Relaxed structures: HfCo2P2

Films of HfCo2P2 were cut with (11-20) or (10-11) faces. Each has the bulk's composition, and bare surfaces. Indices refer to the conventional cell of the ordered crystal (P-3m1). The in-plane lattice was held at the bulk's, and all atoms relaxed.

The (11-20) surface of HfCo2P2 (P-3m1), 12.7 Å film, relaxed in r2SCAN:
35
Lattice="5.9309 0 0 0 6.3195 0 0 0 23.8944" pbc="T T F"
P 1.572 1.071 6.38
P 4.359 5.248 6.38
Co 3.768 0.991 6.615
Co 2.163 5.329 6.615
Hf 0 3.16 6.663
Hf 0 0 8.258
Co 2.111 2.121 8.277
P 4.3 2.089 8.317
P 1.631 4.23 8.317
Co 3.819 4.198 8.277
Co 3.804 1.045 10.13
P 1.612 1.062 10.115
Hf 0 3.16 10.127
Co 2.127 5.274 10.13
P 4.318 5.257 10.115
Hf 0 0 11.947
Co 2.137 2.105 11.947
P 4.325 2.11 11.947
P 1.606 4.209 11.947
Co 3.794 4.215 11.947
Co 3.804 1.045 13.764
P 1.612 1.062 13.779
Hf 0 3.16 13.768
Co 2.127 5.274 13.764
P 4.318 5.257 13.779
Hf 0 0 15.637
Co 2.111 2.121 15.618
P 4.3 2.089 15.577
P 1.631 4.23 15.577
Co 3.819 4.198 15.618
Hf 0 3.16 17.232
Co 3.768 0.991 17.28
Co 2.163 5.329 17.28
P 1.572 1.071 17.514
P 4.359 5.248 17.514

The (11-20) surface of HfCo2P2 (P-3m1), 12.7 Å film, relaxed in PBEsol:
35
Lattice="5.9039 0 0 0 6.2894 0 0 0 23.8944" pbc="T T F"
P 1.558 1.065 6.396
P 4.346 5.225 6.396
Co 3.755 0.989 6.635
Co 2.148 5.301 6.635
Hf 0 3.145 6.687
Hf 0 0 8.287
Co 2.102 2.102 8.285
P 4.285 2.083 8.342
P 1.618 4.206 8.342
Co 3.802 4.187 8.285
Co 3.784 1.038 10.142
P 1.599 1.059 10.122
Hf 0 3.145 10.137
P 4.305 5.231 10.122
Co 2.12 5.251 10.142
Hf 0 0 11.947
Co 2.126 2.092 11.947
P 4.309 2.102 11.947
P 1.595 4.187 11.947
Co 3.778 4.197 11.947
Co 3.784 1.038 13.753
P 1.599 1.059 13.772
Hf 0 3.145 13.757
P 4.305 5.231 13.772
Co 2.12 5.251 13.753
Hf 0 0 15.607
Co 2.102 2.102 15.61
P 4.285 2.083 15.552
P 1.618 4.206 15.552
Co 3.802 4.187 15.61
Hf 0 3.145 17.207
Co 3.755 0.989 17.259
Co 2.148 5.301 17.259
P 1.558 1.065 17.498
P 4.346 5.225 17.498

The (11-20) surface of HfCo2P2 (P-3m1), 12.7 Å film, relaxed in r2SCAN+rVV10:
35
Lattice="5.9181 0 0 0 6.3031 0 0 0 23.8944" pbc="T T F"
P 1.567 1.068 6.385
P 4.352 5.235 6.385
Co 3.761 0.991 6.623
Co 2.157 5.312 6.623
Hf 0 3.152 6.668
Hf 0 0 8.269
Co 2.106 2.113 8.282
P 4.291 2.085 8.327
P 1.627 4.219 8.327
Co 3.812 4.19 8.282
Co 3.794 1.042 10.135
P 1.607 1.06 10.119
Hf 0 3.152 10.131
P 4.311 5.243 10.119
Co 2.124 5.261 10.135
Hf 0 0 11.947
Co 2.133 2.099 11.947
P 4.317 2.105 11.947
P 1.601 4.198 11.947
Co 3.785 4.204 11.947
Co 3.794 1.042 13.76
P 1.607 1.06 13.775
Hf 0 3.152 13.764
P 4.311 5.243 13.775
Co 2.124 5.261 13.76
Hf 0 0 15.626
Co 2.106 2.113 15.612
P 4.291 2.085 15.567
P 1.627 4.219 15.567
Co 3.812 4.19 15.612
Hf 0 3.152 17.226
Co 3.761 0.991 17.271
Co 2.157 5.312 17.271
P 1.567 1.068 17.51
P 4.352 5.235 17.51

The (10-11) surface of HfCo2P2 (P-3m1), 13.9 Å film, relaxed in r2SCAN:
25
Lattice="6.9633 0 0 -0.9559 3.5211 0 0 0 25.8082" pbc="T T F"
Co 0.758 2.096 6.732
P 0.273 0.074 7.03
P 2.727 2.631 7.443
Hf 5.025 1.364 7.502
Co 2.288 0.621 8.107
Co 5.913 3.496 9.254
P 5.481 1.488 9.999
Hf 3.128 2.74 10.105
P 1.775 0.482 10.246
Co 0.394 1.997 10.974
Co 4.947 1.343 12.073
P 3.546 2.853 12.732
Hf 2.184 0.593 12.904
P -0.134 1.854 13.077
Co 5.428 3.364 13.735
Co 3.018 2.709 14.834
P 2.593 0.704 15.562
Hf 0.284 1.967 15.703
P 4.894 3.219 15.809
Co 4.462 1.211 16.555
Co 2.079 0.565 17.701
Hf 5.351 3.343 18.306
P 0.685 2.076 18.365
P 4.094 1.111 18.778
Co 2.654 2.611 19.077

The (10-11) surface of HfCo2P2 (P-3m1), 13.9 Å film, relaxed in PBEsol:
25
Lattice="6.9312 0.0003 0 -0.9513 3.5043 0 0 0 25.8082" pbc="T T F"
Co 0.74 2.082 6.758
P 0.252 0.068 7.049
Hf 4.986 1.354 7.532
P 2.707 2.616 7.467
Co 2.266 0.615 8.133
Co 5.886 3.479 9.26
P 5.452 1.48 10.013
Hf 3.115 2.727 10.118
P 1.77 0.48 10.262
Co 0.392 1.988 10.984
Co 4.923 1.337 12.079
P 3.524 2.838 12.73
Hf 2.174 0.59 12.904
P -0.128 1.847 13.079
Co 5.404 3.348 13.729
Co 3.004 2.697 14.825
P 2.578 0.7 15.547
Hf 0.282 1.958 15.69
P 4.875 3.205 15.795
Co 4.442 1.206 16.548
Co 2.082 0.565 17.675
P 0.689 2.068 18.342
Hf 5.341 3.331 18.276
P 4.096 1.112 18.759
Co 2.657 2.602 19.05

The (10-11) surface of HfCo2P2 (P-3m1), 13.9 Å film, relaxed in r2SCAN+rVV10:
25
Lattice="6.9474 0.0006 0 -0.9534 3.512 0 0 0 25.8082" pbc="T T F"
Co 0.756 2.091 6.74
P 0.269 0.073 7.04
Hf 5.01 1.36 7.512
P 2.72 2.624 7.454
Co 2.279 0.619 8.12
Co 5.9 3.487 9.26
P 5.467 1.484 10.005
Hf 3.121 2.733 10.112
P 1.771 0.481 10.254
Co 0.392 1.992 10.979
Co 4.937 1.34 12.075
P 3.536 2.845 12.731
Hf 2.179 0.592 12.904
P -0.132 1.85 13.078
Co 5.415 3.355 13.733
Co 3.013 2.703 14.829
P 2.587 0.702 15.554
Hf 0.283 1.962 15.697
P 4.885 3.212 15.804
Co 4.452 1.208 16.548
Co 2.079 0.564 17.688
Hf 5.342 3.336 18.296
P 0.685 2.071 18.355
P 4.089 1.11 18.769
Co 2.649 2.604 19.068
